Relaxed structures: Pb2MoO5

A uniaxial stress strained Pb2MoO5 along [010]. Positive strain is tensile. The atoms and the rest of the lattice relaxed, so that the only stress is the imposed one.

Pb2MoO5 (C2/m), relaxed in LDA (SIESTA):
{"group": "C2/m", "cell": {"a": 13.708, "b": 5.742, "c": 7.134, "beta": 115.41}, "sites": [["Mo", "4i", 0.1596, 0, 0.6576], ["O", "4g", 0, 0.2552, 0], ["O", "4i", 0.0647, 0, 0.3897], ["O", "4i", 0.2105, 0.5, 0.3374], ["O", "8j", 0.151, 0.2478, 0.7981], ["Pb", "4i", 0.0128, 0.5, 0.2644], ["Pb", "4i", 0.1446, 0, 0.128]]}

Pb2MoO5 (C2/m), -2% uniaxial strain along [010], relaxed in r2SCAN (VASP):
{"group": "C2/m", "cell": {"a": 14.362, "b": 5.705, "c": 7.372, "beta": 113.32}, "sites": [["Mo", "4i", 0.169, 0, 0.6606], ["O", "4g", 0, 0.2528, 0], ["O", "4i", 0.0904, 0, 0.4016], ["O", "4i", 0.2012, 0.5, 0.3027], ["O", "8j", 0.1448, 0.2463, 0.7803], ["Pb", "4i", 0.0129, 0.5, 0.2569], ["Pb", "4i", 0.1363, 0, 0.1122]]}

Pb2MoO5 (C2/m), -2% uniaxial strain along [010], relaxed in PBE (Quantum ESPRESSO):
{"group": "C2/m", "cell": {"a": 14.504, "b": 5.817, "c": 7.521, "beta": 112.08}, "sites": [["Mo", "4i", 0.1722, 0, 0.656], ["O", "4g", 0, 0.2521, 0], ["O", "4i", 0.1012, 0, 0.4016], ["O", "4i", 0.1978, 0.5, 0.2959], ["O", "8j", 0.1436, 0.2433, 0.7676], ["Pb", "4i", 0.0121, 0.5, 0.2518], ["Pb", "4i", 0.1346, 0, 0.1041]]}

Pb2MoO5 (C2/m), -2% uniaxial strain along [010], relaxed in LDA (SIESTA):
{"group": "C2/m", "cell": {"a": 13.912, "b": 5.626, "c": 7.151, "beta": 114.89}, "sites": [["Mo", "4i", 0.1633, 0, 0.6601], ["O", "4g", 0, 0.254, 0], ["O", "4i", 0.071, 0, 0.3946], ["O", "4i", 0.2071, 0.5, 0.3283], ["O", "8j", 0.1506, 0.2508, 0.7976], ["Pb", "4i", 0.0134, 0.5, 0.2658], ["Pb", "4i", 0.1434, 0, 0.1241]]}

Pb2MoO5 (C2/m), -1% uniaxial strain along [010], relaxed in r2SCAN (VASP):
{"group": "C2/m", "cell": {"a": 14.305, "b": 5.763, "c": 7.366, "beta": 113.44}, "sites": [["Mo", "4i", 0.1688, 0, 0.6607], ["O", "4g", 0, 0.2529, 0], ["O", "4i", 0.0896, 0, 0.4013], ["O", "4i", 0.201, 0.5, 0.3036], ["O", "8j", 0.145, 0.2444, 0.7805], ["Pb", "4i", 0.0125, 0.5, 0.2559], ["Pb", "4i", 0.1363, 0, 0.113]]}

Pb2MoO5 (C2/m), -1% uniaxial strain along [010], relaxed in PBE (Quantum ESPRESSO):
{"group": "C2/m", "cell": {"a": 14.448, "b": 5.877, "c": 7.516, "beta": 112.08}, "sites": [["Mo", "4i", 0.1725, 0, 0.6557], ["O", "4g", 0, 0.2522, 0], ["O", "4i", 0.1012, 0, 0.4012], ["O", "4i", 0.1971, 0.5, 0.2968], ["O", "8j", 0.144, 0.2414, 0.7673], ["Pb", "4i", 0.0116, 0.5, 0.2507], ["Pb", "4i", 0.1346, 0, 0.104]]}

Pb2MoO5 (C2/m), -1% uniaxial strain along [010], relaxed in LDA (SIESTA):
{"group": "C2/m", "cell": {"a": 13.824, "b": 5.683, "c": 7.141, "beta": 115.11}, "sites": [["Mo", "4i", 0.1619, 0, 0.6591], ["O", "4g", 0, 0.2546, 0], ["O", "4i", 0.0684, 0, 0.3927], ["O", "4i", 0.2084, 0.5, 0.3321], ["O", "8j", 0.1507, 0.2492, 0.7978], ["Pb", "4i", 0.013, 0.5, 0.2651], ["Pb", "4i", 0.1438, 0, 0.1257]]}

Pb2MoO5 (C2/m), +1% uniaxial strain along [010], relaxed in r2SCAN (VASP):
{"group": "C2/m", "cell": {"a": 14.187, "b": 5.879, "c": 7.35, "beta": 113.58}, "sites": [["Mo", "4i", 0.1686, 0, 0.6601], ["O", "4g", 0, 0.2533, 0], ["O", "4i", 0.088, 0, 0.4002], ["O", "4i", 0.2006, 0.5, 0.3069], ["O", "8j", 0.1458, 0.2407, 0.7808], ["Pb", "4i", 0.0114, 0.5, 0.254], ["Pb", "4i", 0.1364, 0, 0.114]]}

Pb2MoO5 (C2/m), +1% uniaxial strain along [010], relaxed in PBE (Quantum ESPRESSO):
{"group": "C2/m", "cell": {"a": 14.329, "b": 5.996, "c": 7.5, "beta": 111.99}, "sites": [["Mo", "4i", 0.1732, 0, 0.6549], ["O", "4g", 0, 0.2525, 0], ["O", "4i", 0.1005, 0, 0.4006], ["O", "4i", 0.1957, 0.5, 0.3011], ["O", "8j", 0.1456, 0.2373, 0.7679], ["Pb", "4i", 0.0101, 0.5, 0.2483], ["Pb", "4i", 0.1345, 0, 0.1042]]}

Pb2MoO5 (C2/m), +1% uniaxial strain along [010], relaxed in LDA (SIESTA):
{"group": "C2/m", "cell": {"a": 13.502, "b": 5.798, "c": 7.134, "beta": 115.77}, "sites": [["Mo", "4i", 0.1543, 0, 0.6534], ["O", "4g", 0, 0.2566, 0], ["O", "4i", 0.0569, 0, 0.3835], ["O", "4i", 0.2158, 0.5, 0.3497], ["O", "8j", 0.1517, 0.2469, 0.7983], ["Pb", "4i", 0.013, 0.5, 0.2639], ["Pb", "4i", 0.1464, 0, 0.1317]]}

Pb2MoO5 (C2/m), +2% uniaxial strain along [010], relaxed in r2SCAN (VASP):
{"group": "C2/m", "cell": {"a": 14.127, "b": 5.937, "c": 7.342, "beta": 113.62}, "sites": [["Mo", "4i", 0.1686, 0, 0.6595], ["O", "4g", 0, 0.2535, 0], ["O", "4i", 0.0872, 0, 0.3995], ["O", "4i", 0.2003, 0.5, 0.3089], ["O", "8j", 0.1463, 0.2388, 0.7807], ["Pb", "4i", 0.0109, 0.5, 0.2529], ["Pb", "4i", 0.1364, 0, 0.1143]]}

Pb2MoO5 (C2/m), +2% uniaxial strain along [010], relaxed in PBE (Quantum ESPRESSO):
{"group": "C2/m", "cell": {"a": 14.27, "b": 6.055, "c": 7.494, "beta": 111.93}, "sites": [["Mo", "4i", 0.1737, 0, 0.6543], ["O", "4g", 0, 0.2527, 0], ["O", "4i", 0.1003, 0, 0.4001], ["O", "4i", 0.1949, 0.5, 0.3032], ["O", "8j", 0.1464, 0.2353, 0.7677], ["Pb", "4i", 0.0093, 0.5, 0.247], ["Pb", "4i", 0.1345, 0, 0.1039]]}

Pb2MoO5 (C2/m), +2% uniaxial strain along [010], other dimensions held, relaxed in r2SCAN (VASP):
{"group": "C2/m", "cell": {"a": 14.248, "b": 5.937, "c": 7.359, "beta": 113.54}, "sites": [["Mo", "4i", 0.1694, 0, 0.6598], ["O", "4g", 0, 0.2532, 0], ["O", "4i", 0.0906, 0, 0.3997], ["O", "4i", 0.1997, 0.5, 0.3032], ["O", "8j", 0.1451, 0.2386, 0.778], ["Pb", "4i", 0.0118, 0.5, 0.2528], ["Pb", "4i", 0.1356, 0, 0.1116]]}

Pb2MoO5 (C2/m), +2% uniaxial strain along [010], other dimensions held, relaxed in PBE (Quantum ESPRESSO):
{"group": "C2/m", "cell": {"a": 14.391, "b": 6.055, "c": 7.509, "beta": 112.05}, "sites": [["Mo", "4i", 0.174, 0, 0.6547], ["O", "4g", 0, 0.2524, 0], ["O", "4i", 0.1033, 0, 0.3998], ["O", "4i", 0.1949, 0.5, 0.2967], ["O", "8j", 0.1449, 0.2351, 0.765], ["Pb", "4i", 0.011, 0.5, 0.2472], ["Pb", "4i", 0.1338, 0, 0.1018]]}

Pb2MoO5 (C2/m), +2% uniaxial strain along [010], other dimensions held, relaxed in LDA (SIESTA):
{"group": "C2/m", "cell": {"a": 13.717, "b": 5.855, "c": 7.134, "beta": 115.39}, "sites": [["Mo", "4i", 0.1608, 0, 0.6569], ["O", "4g", 0, 0.2555, 0], ["O", "4i", 0.0662, 0, 0.3893], ["O", "4i", 0.2091, 0.5, 0.3374], ["O", "8j", 0.151, 0.2438, 0.7957], ["Pb", "4i", 0.0116, 0.5, 0.2619], ["Pb", "4i", 0.1436, 0, 0.1256]]}
